Hexagonal AuGeN from first principles

This crystal was built from AgSnN (P63mc; itself made from LiSnN by substitution) by replacing Sn by Ge, then replacing Ag by Au.

We optimised the atoms and lattice with plane-wave PBE in GPAW, keeping the symmetry. For comparison we relaxed it with the machine-learned potential PET-OMat-S.

Computing times, on virtual CPUs of a shared server
Method | k-points | One run
PBE (GPAW) | 14×14×4 | 3 min on 2 CPUs
MS2 (VASP) | 14×14×4 | not given
PET-OMat-S | n/a | under 1 s on 1 CPU
One run is the wall time to compute the 6-atom cell from scratch, at fixed geometry with those k-points, plus any analysis of its bands, orbitals and charges, which differs between methods.

A machine-learned potential finds that this structure, once disturbed, distorts and gains at least 294 meV per atom. The density of states is a broadened average over interpolated bands, and can be 20% or more from the value at the Fermi level itself.

Hexagonal, P63mc (No. 186), with a = 3.008 Å, c = 12.417 Å
N 2b (2/3, 1/3, 0.0522)
Au 2b (1/3, 2/3, 0.3033)
Ge 2a (0, 0, 0.4892)

At 0 K, PET-OMat-S finds it unstable, with imaginary vibration at the zone centre (down to 39i cm⁻¹). In PBE it is unstable against its elements.

Formation energy (eV/atom): PBE gives 0.357, PET-OMat-S gives 0.298
Volume per atom (Å³): PBE gives 16.21, PET-OMat-S gives 18.45
Density of states at E_F (states/eV per atom): PBE gives 0.20

It has no band gap in PBE.